Sn3ZrSe8 (P-3m1)

This crystal was derived from Sn3GeSe8 (P-3m1; itself made from SnSe2 by substitution) by replacing Ge by Zr.

Method
We optimised the atoms and lattice with plane-wave PBE+D3(BJ) in VASP, keeping the symmetry. We then ran the hybrid HSEsol (VASP) and TASK (GPAW) on the result. For comparison we relaxed it with the machine-learned potential MACE-MPA-0+D3(BJ).

Computing times, on virtual CPUs of a shared server
Method | k-points | One run
PBE+D3(BJ) (VASP) | 8×8×1 | not given
TASK (GPAW) | 8×8×1 | 3.3 min on 2 CPUs
HSEsol (VASP) | 4×4×1 | not given
MACE-MPA-0+D3(BJ) | n/a | under 1 s on 1 CPU
One run is the wall time to compute the 12-atom cell from scratch, at fixed geometry with those k-points, plus any analysis of its bands, orbitals and charges, which differs between methods.

The HSEsol k-mesh misses a band edge, which was reached by a step of 0.15 eV along the PBE+D3(BJ) bands.

Structure
Trigonal, P-3m1 (No. 164), with a = 3.814 Å, c = 24.104 Å
Zr 1b (0, 0, 1/2)
Se 2d (2/3, 1/3, 0.0665), 2d (1/3, 2/3, 0.1838), 2d (1/3, 2/3, 0.4350), 2d (2/3, 1/3, 0.3167)
Sn 2c (0, 0, 0.2503), 1a (0, 0, 0)

Zr has 6 Se at 2.70 Å; Sn has 6 Se at 2.72 Å.

Properties
Property | Method and value
Band gap (eV) | PBE+D3(BJ) gives 0.26, HSEsol gives 0.80, TASK gives 0.96
Formation energy (eV/atom) | PBE+D3(BJ) gives −0.609, MACE-MPA-0+D3(BJ) gives −0.646
Volume per atom (Å³) | PBE+D3(BJ) gives 25.31, MACE-MPA-0+D3(BJ) gives 25.48
Bulk modulus (GPa) | MACE-MPA-0+D3(BJ) gives 26

Stability
At 0 K, MACE-MPA-0+D3(BJ) finds no imaginary vibration in a supercell of 48 atoms.